Crystal record: Ho3DyMn4P4 (Pmmn)

The starting structure is that of HoPdGe (Pmmn), with the Ho on one of its sites replaced by Dy, Pd replaced by Mn, and Ge replaced by P.

VASP relaxed the atoms and the lattice in PBE, with PBE PAW potentials (P, Mn_pv, Dy_3, Ho_3), a 520 eV cutoff, Gaussian smearing of 0.1 eV and 7×2×4 k-points along the computed cell's own vectors. The spins are collinear and spin–orbit coupling is left out, so no moment has an orbital part. An atom's moment is the part within a sphere round it, so the atoms' moments needn't add up to the cell's. In a test, such moments on V to Ni lay typically 0.2 to 0.4 μB from measured ordered moments. In a test, a search of spin orders like the one below ended with antiparallel spins for three in four known antiferromagnets, and with parallel ones for seven in eight ferromagnets.

Computing times, on virtual CPUs of a shared Intel Xeon server
Method | k-points | Work | Runs | Total CPU time
PBE (VASP) | 7×2×4 | 1 cell of 24 atoms, relaxed | 10 | 17 h
A total includes any relaxation, mostly from another method's geometry, and further runs for band edges, spin states, other properties or references, whose cells and meshes can differ.

The 4f electrons of Dy are frozen in the core, as in Dy³⁺, so no computed moment includes theirs. By Hund's rules the free ion has 10 μB, from spin and orbit together, and a crystal's field can lower that. The 4f electrons of Ho are frozen in the core, as in Ho³⁺, so no computed moment includes theirs. By Hund's rules the free ion has 10 μB, from spin and orbit together, and a crystal's field can lower that. The PBE formation energy is against the pure elements, each relaxed by the same method, and has no fitted corrections. In a test on known compounds, such values lay typically 0.05 eV per atom from measured enthalpies, and over 0.18 in one case of ten. It doesn't show whether the crystal is stable against other compounds.

The crystal is orthorhombic (Pmmn). Its 24-atom cell in POSCAR format:
Ho3DyMn4P4
1.0
3.8695 0 0
0 14.2171 0
0 0 7.5155
P Mn Dy Ho
8 8 2 6
Direct
0 0.856 0.6069
0 0.144 0.6069
0.5 0.644 0.3931
0.5 0.356 0.3931
0 0.3782 0.8777
0 0.6218 0.8777
0.5 0.1218 0.1223
0.5 0.8782 0.1223
0 0.9141 0.9384
0 0.0859 0.9384
0.5 0.5859 0.0616
0.5 0.4141 0.0616
0 0.3205 0.5632
0 0.6795 0.5632
0.5 0.1795 0.4368
0.5 0.8205 0.4368
0 0.5 0.3108
0.5 0 0.6892
0 0.7398 0.1848
0 0.2602 0.1848
0.5 0.7602 0.8152
0.5 0.2398 0.8152
0 0 0.3034
0.5 0.5 0.6966

Spin moments in μB, without the 4f electrons of Dy and Ho, in the same order of atoms:
PBE: −0.01 0.01 0.01 −0.01 −0.02 0.02 0.02 −0.02 2.73 −2.72 −2.72 2.73 −2.63 2.63 2.63 −2.63 0.00 0.00 0.08 −0.08 −0.08 0.08 0.00 0.00

Property | Method and value
Net spin moment of the 24-atom cell, without the 4f electrons of Dy and Ho | PBE gives 0.00 μB
Formation energy | PBE gives −0.799 eV/atom
Volume | PBE gives 17.23 Å³ per atom

In PBE the state given has antiparallel spins that cancel, and no gap or one of under 0.1 eV. Its spins started with sizes of 4 μB on Mn. The crystal was first relaxed from a start with parallel spins, and two other patterns of signs were then tried at that geometry. The lower lay 69 meV per atom of Mn below the first state, so it was relaxed in its turn and is the one given. The first had parallel spins, with a net moment of 18.98 μB for this cell. An order that wasn't tried may lie lower. The relaxation kept the symmetry of the atoms and their starting spins. Any distortions of under 0.02 Å were then averaged out.